ScCdGa (P-6m2)

ScCdGa was modelled from ScAgGa (P-6m2) by replacing Ag by Cd.

Structure relaxed by r2SCAN in our DFT code. Relaxed separately: the hybrid HSE06 (our DFT code).

Computing times, on virtual CPUs of a shared AMD EPYC server
Method | k-points | One run
r2SCAN (our DFT code) | 9×9×12 | 33 s on 1 CPU
r2SCAN (VASP) | 9×9×12 | not given
r2SCAN (our DFT code, second run) | 9×9×12 | 82 s on 1 CPU
HSE06 (our DFT code) | 7×7×10 | 65 s on 2 CPUs
One run is the wall time to compute the 3-atom cell from scratch, at fixed geometry with those k-points, plus any analysis of its bands, orbitals and charges, which differs between methods.

A machine-learned potential finds that this structure, once disturbed, distorts and gains at least 20 meV per atom. The plasma energy is the unscreened one, from the bands' slopes on the Fermi surface, which was sampled on a fine grid of its own, and not on the k-mesh. It is not the plasmon's energy, which is shifted by transitions between bands. Among metals that have been measured, Drude fits to optical data mostly come within 10% of such values for simple and noble metals. They are up to about 40% lower for transition metals and their compounds, and lower still for strongly correlated ones. The mean over directions is a root mean square. The product ρλ of resistivity and mean free path follows from the Fermi surface alone, which was sampled on a fine grid of its own, and not on the k-mesh. It assumes one mean free path λ for all electrons, and gives neither ρ nor λ by itself. The smaller it is, the less resistivity a thin film's or wire's surfaces add. As a guide to real films it is rough: among metals that have been measured, fits to resistivity against thickness match it for some, and are larger for most, at times tenfold. The mean over directions is a harmonic one. HSE06 tends to make a metal's bands too wide and its moments too large, so a GGA is often nearer to measurement.

The crystal is hexagonal, P-6m2 (No. 187), with a = 4.563 Å, c = 3.255 Å. Its sites are Sc 1a (0, 0, 0); Ga 1f (2/3, 1/3, 1/2); Cd 1d (1/3, 2/3, 1/2).

Property | Method and value
Formation energy (eV/atom) | r2SCAN gives −0.425, HSE06 gives −0.416
Volume per atom (Å³) | r2SCAN gives 19.56, HSE06 gives 19.80
Drude plasma energy (mean over directions), in eV | r2SCAN gives 4.79
Resistivity times mean free path, ρλ (mean over directions), in 10⁻¹⁶ Ω m² | r2SCAN gives 12.5

It has no band gap in r2SCAN, and the states at the Fermi level are mainly Sc d. It has none in HSE06 either. VdW-DF2 in the program VASP disagrees on the formation energy, giving −0.220 eV/atom.

At 0 K, PBEsol in our DFT code finds no imaginary vibration at the zone centre, though the machine-learned potential PET-OMat-S finds it unstable, with imaginary vibration in a supercell of 48 atoms (down to 79i cm⁻¹).